Relaxed structures: BeSnPAs

In BeSnPAs, every Sn atom was replaced by Ge or Pb. Each began in the structure of BeSnPAs, and the atoms and the lattice relaxed within its symmetry.

BeSnPAs (I212121), relaxed in LDA (GPAW):
{"group": "I2_12_12_1", "cell": {"a": 5.428, "b": 5.432, "c": 10.948}, "sites": [["As", "4a", 0.1889, 0.5, 0.25], ["Be", "4c", 0, 0.25, 0.1177], ["P", "4b", 0.25, 0.0504, 0], ["Sn", "4c", 0, 0.25, 0.6233]]}

BeGePAs (I212121), relaxed in LDA (GPAW):
{"group": "I2_12_12_1", "cell": {"a": 5.226, "b": 5.241, "c": 10.53}, "sites": [["As", "4a", 0.2137, 0.5, 0.25], ["Be", "4c", 0, 0.25, 0.118], ["Ge", "4c", 0, 0.25, 0.6223], ["P", "4b", 0.25, 0.026, 0]]}

BePbPAs (I212121), relaxed in LDA (GPAW):
{"group": "I2_12_12_1", "cell": {"a": 5.501, "b": 5.509, "c": 11.145}, "sites": [["As", "4b", 0.25, 0.4228, 0.5], ["Be", "4c", 0, 0.25, 0.6335], ["P", "4a", 0.1865, 0, 0.75], ["Pb", "4c", 0, 0.25, 0.1255]]}

BeGePAs (I212121), held on the lattice of BeSnPAs, relaxed in r2SCAN (VASP):
{"group": "I2_12_12_1", "cell": {"a": 5.508, "b": 5.511, "c": 11.092}, "sites": [["As", "4a", 0.2236, 0.5, 0.25], ["Be", "4c", 0, 0.25, 0.1183], ["Ge", "4c", 0, 0.25, 0.6222], ["P", "4b", 0.25, 0.0169, 0]]}

BeGePAs (I212121), held on the lattice of BeSnPAs, relaxed in PBEsol (VASP):
{"group": "I2_12_12_1", "cell": {"a": 5.475, "b": 5.48, "c": 11.046}, "sites": [["As", "4a", 0.2197, 0.5, 0.25], ["Be", "4c", 0, 0.25, 0.1179], ["Ge", "4c", 0, 0.25, 0.6221], ["P", "4b", 0.25, 0.0199, 0]]}

BeGePAs (I212121), held on the lattice of BeSnPAs, relaxed in LDA (GPAW):
{"group": "I2_12_12_1", "cell": {"a": 5.428, "b": 5.433, "c": 10.948}, "sites": [["As", "4a", 0.2192, 0.5, 0.25], ["Be", "4c", 0, 0.25, 0.1181], ["Ge", "4c", 0, 0.25, 0.6223], ["P", "4b", 0.25, 0.0211, 0]]}
